Relaxed structures: Li6PO5I

In Li6PO5I, every P atom was replaced by N, As or Sb. Each began in the structure of Li6PO5I, and the atoms and the lattice relaxed within its symmetry.

Li6PO5I (F-43m), relaxed in vdW-DF2 (VASP):
{"group": "F-43m", "cell": {"a": 8.541}, "sites": [["I", "4c", 0.25, 0.25, 0.25], ["Li", "24f", 0, 0, 0.232], ["O", "4a", 0, 0, 0], ["O", "16e", 0.1437, 0.1437, 0.6437], ["P", "4d", 0.25, 0.25, 0.75]]}

Li6PO5I (F-43m), relaxed in LDA (GPAW):
{"group": "F-43m", "cell": {"a": 8.325}, "sites": [["I", "4c", 0.25, 0.25, 0.25], ["Li", "24f", 0, 0, 0.2323], ["O", "4a", 0, 0, 0], ["O", "16e", 0.1423, 0.1423, 0.6423], ["P", "4d", 0.25, 0.25, 0.75]]}

Li6PO5I (F-43m), relaxed in r2SCAN+D3(BJ)-ATM (our DFT code):
{"group": "F-43m", "cell": {"a": 8.356}, "sites": [["I", "4c", 0.25, 0.25, 0.25], ["Li", "24f", 0, 0, 0.2322], ["O", "4a", 0, 0, 0], ["O", "16e", 0.1431, 0.1431, 0.6431], ["P", "4d", 0.25, 0.25, 0.75]]}

Li6PO5I (F-43m), relaxed in WC (SIESTA):
{"group": "F-43m", "cell": {"a": 8.426}, "sites": [["I", "4c", 0.25, 0.25, 0.25], ["Li", "24f", 0, 0, 0.2317], ["O", "4a", 0, 0, 0], ["O", "16e", 0.1425, 0.1425, 0.6425], ["P", "4d", 0.25, 0.25, 0.75]]}

Li6NO5I (F-43m), relaxed in PBEsol (our DFT code):
{"group": "F-43m", "cell": {"a": 8.231}, "sites": [["I", "4c", 0.25, 0.25, 0.25], ["Li", "24f", 0, 0, 0.2279], ["N", "4d", 0.25, 0.25, 0.75], ["O", "4a", 0, 0, 0], ["O", "16e", 0.1527, 0.1527, 0.6527]]}

Li6NO5I (F-43m), relaxed in vdW-DF2 (VASP):
{"group": "F-43m", "cell": {"a": 8.404}, "sites": [["I", "4c", 0.25, 0.25, 0.25], ["Li", "24f", 0, 0, 0.2271], ["N", "4d", 0.25, 0.25, 0.75], ["O", "4a", 0, 0, 0], ["O", "16e", 0.1511, 0.1511, 0.6511]]}

Li6NO5I (F-43m), relaxed in LDA (GPAW):
{"group": "F-43m", "cell": {"a": 8.157}, "sites": [["I", "4c", 0.25, 0.25, 0.25], ["Li", "24f", 0, 0, 0.229], ["N", "4d", 0.25, 0.25, 0.75], ["O", "4a", 0, 0, 0], ["O", "16e", 0.1527, 0.1527, 0.6527]]}

Li6NO5I (F-43m), relaxed in r2SCAN+D3(BJ)-ATM (our DFT code):
{"group": "F-43m", "cell": {"a": 8.209}, "sites": [["I", "4c", 0.25, 0.25, 0.25], ["Li", "24f", 0, 0, 0.228], ["N", "4d", 0.25, 0.25, 0.75], ["O", "4a", 0, 0, 0], ["O", "16e", 0.1524, 0.1524, 0.6524]]}

Li6NO5I (F-43m), relaxed in WC (SIESTA):
{"group": "F-43m", "cell": {"a": 8.275}, "sites": [["I", "4c", 0.25, 0.25, 0.25], ["Li", "24f", 0, 0, 0.2284], ["N", "4d", 0.25, 0.25, 0.75], ["O", "4a", 0, 0, 0], ["O", "16e", 0.1519, 0.1519, 0.6519]]}

Li6AsO5I (F-43m), relaxed in PBEsol (our DFT code) (doubtful: two programs disagree under PBEsol):
{"group": "F-43m", "cell": {"a": 8.537}, "sites": [["As", "4d", 0.25, 0.25, 0.75], ["I", "4c", 0.25, 0.25, 0.25], ["Li", "24f", 0, 0, 0.2323], ["O", "4a", 0, 0, 0], ["O", "16e", 0.1348, 0.1348, 0.6348]]}

Li6AsO5I (F-43m), relaxed in vdW-DF2 (VASP):
{"group": "F-43m", "cell": {"a": 8.72}, "sites": [["As", "4d", 0.25, 0.25, 0.75], ["I", "4c", 0.25, 0.25, 0.25], ["Li", "24f", 0, 0, 0.2329], ["O", "4a", 0, 0, 0], ["O", "16e", 0.1342, 0.1342, 0.6342]]}

Li6AsO5I (F-43m), relaxed in LDA (GPAW):
{"group": "F-43m", "cell": {"a": 8.472}, "sites": [["As", "4d", 0.25, 0.25, 0.75], ["I", "4c", 0.25, 0.25, 0.25], ["Li", "24f", 0, 0, 0.2325], ["O", "4a", 0, 0, 0], ["O", "16e", 0.1339, 0.1339, 0.6339]]}

Li6AsO5I (F-43m), relaxed in r2SCAN+D3(BJ)-ATM (our DFT code):
{"group": "F-43m", "cell": {"a": 8.502}, "sites": [["As", "4d", 0.25, 0.25, 0.75], ["I", "4c", 0.25, 0.25, 0.25], ["Li", "24f", 0, 0, 0.2327], ["O", "4a", 0, 0, 0], ["O", "16e", 0.1351, 0.1351, 0.6351]]}

Li6AsO5I (F-43m), relaxed in WC (SIESTA):
{"group": "F-43m", "cell": {"a": 8.586}, "sites": [["As", "4d", 0.25, 0.25, 0.75], ["I", "4c", 0.25, 0.25, 0.25], ["Li", "24f", 0, 0, 0.2324], ["O", "4a", 0, 0, 0], ["O", "16e", 0.1337, 0.1337, 0.6337]]}

Li6SbO5I (F-43m), relaxed in PBEsol (our DFT code):
{"group": "F-43m", "cell": {"a": 8.738}, "sites": [["I", "4c", 0.25, 0.25, 0.25], ["Li", "24f", 0, 0, 0.2361], ["O", "4a", 0, 0, 0], ["O", "16e", 0.1256, 0.1256, 0.6256], ["Sb", "4d", 0.25, 0.25, 0.75]]}

Li6SbO5I (F-43m), relaxed in vdW-DF2 (VASP):
{"group": "F-43m", "cell": {"a": 8.929}, "sites": [["I", "4c", 0.25, 0.25, 0.25], ["Li", "24f", 0, 0, 0.2378], ["O", "4a", 0, 0, 0], ["O", "16e", 0.1255, 0.1255, 0.6255], ["Sb", "4d", 0.25, 0.25, 0.75]]}

Li6SbO5I (F-43m), relaxed in LDA (GPAW):
{"group": "F-43m", "cell": {"a": 8.645}, "sites": [["I", "4c", 0.25, 0.25, 0.25], ["Li", "24f", 0, 0, 0.2361], ["O", "4a", 0, 0, 0], ["O", "16e", 0.126, 0.126, 0.626], ["Sb", "4d", 0.25, 0.25, 0.75]]}

Li6SbO5I (F-43m), relaxed in r2SCAN+D3(BJ)-ATM (our DFT code):
{"group": "F-43m", "cell": {"a": 8.708}, "sites": [["I", "4c", 0.25, 0.25, 0.25], ["Li", "24f", 0, 0, 0.2368], ["O", "4a", 0, 0, 0], ["O", "16e", 0.1258, 0.1258, 0.6258], ["Sb", "4d", 0.25, 0.25, 0.75]]}

Li6SbO5I (F-43m), relaxed in WC (SIESTA):
{"group": "F-43m", "cell": {"a": 8.79}, "sites": [["I", "4c", 0.25, 0.25, 0.25], ["Li", "24f", 0, 0, 0.2361], ["O", "4a", 0, 0, 0], ["O", "16e", 0.1245, 0.1245, 0.6245], ["Sb", "4d", 0.25, 0.25, 0.75]]}

Li6SbO5I (F-43m), held on the lattice of Li6PO5I, relaxed in r2SCAN (our DFT code):
{"group": "F-43m", "cell": {"a": 8.405}, "sites": [["I", "4c", 0.25, 0.25, 0.25], ["Li", "24f", 0, 0, 0.2358], ["O", "4a", 0, 0, 0], ["O", "16e", 0.1225, 0.1225, 0.6225], ["Sb", "4d", 0.25, 0.25, 0.75]]}

Li6SbO5I (F-43m), held on the lattice of Li6PO5I, relaxed in PBEsol (our DFT code):
{"group": "F-43m", "cell": {"a": 8.389}, "sites": [["I", "4c", 0.25, 0.25, 0.25], ["Li", "24f", 0, 0, 0.235], ["O", "4a", 0, 0, 0], ["O", "16e", 0.1217, 0.1217, 0.6217], ["Sb", "4d", 0.25, 0.25, 0.75]]}

Li6SbO5I (F-43m), held on the lattice of Li6PO5I, relaxed in vdW-DF2 (VASP):
{"group": "F-43m", "cell": {"a": 8.542}, "sites": [["I", "4c", 0.25, 0.25, 0.25], ["Li", "24f", 0, 0, 0.2363], ["O", "4a", 0, 0, 0], ["O", "16e", 0.1214, 0.1214, 0.6214], ["Sb", "4d", 0.25, 0.25, 0.75]]}

Li6SbO5I (F-43m), held on the lattice of Li6PO5I, relaxed in LDA (GPAW):
{"group": "F-43m", "cell": {"a": 8.325}, "sites": [["I", "4c", 0.25, 0.25, 0.25], ["Li", "24f", 0, 0, 0.2347], ["O", "4a", 0, 0, 0], ["O", "16e", 0.1224, 0.1224, 0.6224], ["Sb", "4d", 0.25, 0.25, 0.75]]}

Li6SbO5I (F-43m), held on the lattice of Li6PO5I, relaxed in r2SCAN+D3(BJ)-ATM (our DFT code):
{"group": "F-43m", "cell": {"a": 8.356}, "sites": [["I", "4c", 0.25, 0.25, 0.25], ["Li", "24f", 0, 0, 0.2355], ["O", "4a", 0, 0, 0], ["O", "16e", 0.1219, 0.1219, 0.6219], ["Sb", "4d", 0.25, 0.25, 0.75]]}

Li6SbO5I (F-43m), held on the lattice of Li6PO5I, relaxed in WC (SIESTA):
{"group": "F-43m", "cell": {"a": 8.426}, "sites": [["I", "4c", 0.25, 0.25, 0.25], ["Li", "24f", 0, 0, 0.235], ["O", "4a", 0, 0, 0], ["O", "16e", 0.1205, 0.1205, 0.6205], ["Sb", "4d", 0.25, 0.25, 0.75]]}
